Relaxed structures: GaAl2P3

In GaAl2P3, every P atom was replaced by As or Sb. Each began in the structure of GaAl2P3, and the atoms and the lattice relaxed within its symmetry.

GaAl2As3 (P3m1), relaxed in PBE+D3 (CP2K):
{"group": "P3m1", "cell": {"a": 4.042, "c": 9.9}, "sites": [["Al", "1b", "1/3", "2/3", 0.9995], ["Al", "1c", "2/3", "1/3", 0.6665], ["As", "1a", 0, 0, 0.5845], ["As", "1b", "1/3", "2/3", 0.249], ["As", "1c", "2/3", "1/3", 0.9166], ["Ga", "1a", 0, 0, 0.3339]]}

GaAl2As3 (P3m1), held on the lattice of GaAl2P3, relaxed in PBEsol+D3(BJ) (GPAW):
{"group": "P3m1", "cell": {"a": 3.845, "c": 9.413}, "sites": [["Al", "1b", "1/3", "2/3", 0.9995], ["Al", "1c", "2/3", "1/3", 0.6665], ["As", "1a", 0, 0, 0.5844], ["As", "1b", "1/3", "2/3", 0.2491], ["As", "1c", "2/3", "1/3", 0.9167], ["Ga", "1a", 0, 0, 0.3337]]}
